Relaxed structures: LuTaS2Se2

Sheets with different numbers of (100) layers were taken from layered LuTaS2Se2, stacked as in the bulk. Indices refer to the conventional cell of the ordered crystal (Pm). Each sheet stands free in vacuum, and its atoms and in-plane lattice relaxed.

LuTaS2Se2 (Pm), relaxed in PBE+D3(BJ) (VASP):
{"group": "Pm", "cell": {"a": 5.811, "b": 3.621, "c": 6.45, "beta": 90.7}, "sites": [["Lu", "1b", 0.0217, 0.5, 0.4992], ["S", "1a", 0.2591, 0, 0.3038], ["S", "1b", 0.2484, 0.5, 0.8575], ["Se", "1a", 0.732, 0, 0.6847], ["Se", "1b", 0.7307, 0.5, 0.1544], ["Ta", "1a", 0.0082, 0, 0.0004]]}

LuTaS2Se2 (Pm), relaxed in r2SCAN+rVV10 (VASP):
{"group": "Pm", "cell": {"a": 5.964, "b": 3.67, "c": 6.5, "beta": 90.4}, "sites": [["Lu", "1b", 0.019, 0.5, 0.4985], ["S", "1a", 0.2482, 0, 0.3034], ["S", "1b", 0.2381, 0.5, 0.8576], ["Se", "1a", 0.744, 0, 0.6869], ["Se", "1b", 0.7417, 0.5, 0.1536], ["Ta", "1a", 0.0091, 0, 0.0001]]}

A sheet of LuTaS2Se2 (Pm), 1 layer, relaxed in PBE+D3(BJ) (VASP):
6
Lattice="6.4573 0 0 0 3.6351 0 0 0 16.0702" pbc="T T F"
S 1.949 0 6.497
S 5.519 1.818 6.563
Ta 0.002 0 7.949
Lu 3.219 1.818 7.884
Se 4.446 0 9.565
Se 1.008 1.818 9.575

A sheet of LuTaS2Se2 (Pm), 2 layers, relaxed in PBE+D3(BJ) (VASP):
12
Lattice="6.4543 0 0 0 3.6262 0 0 0 21.881" pbc="T T F"
S 1.942 0 6.477
S 5.503 1.813 6.537
Ta 6.453 0 7.933
Lu 3.214 1.813 7.864
Se 4.438 0 9.549
Se 1.002 1.813 9.546
S 2.02 0 12.328
S 5.6 1.813 12.397
Lu 3.295 1.813 13.713
Ta 0.079 0 13.781
Se 4.517 0 15.393
Se 1.091 1.813 15.411

A sheet of LuTaS2Se2 (Pm), 2 layers, relaxed in r2SCAN+rVV10 (VASP):
12
Lattice="6.5018 0 0 0 3.67 0 0 0 21.881" pbc="T T F"
S 1.961 0 6.442
S 5.554 1.835 6.494
Lu 3.24 1.835 7.811
Ta 6.5 0 7.866
Se 4.476 0 9.451
Se 1.001 1.835 9.455
S 2.037 0 12.421
S 5.642 1.835 12.482
Ta 0.075 0 13.842
Lu 3.317 1.835 13.796
Se 4.555 0 15.424
Se 1.082 1.835 15.447
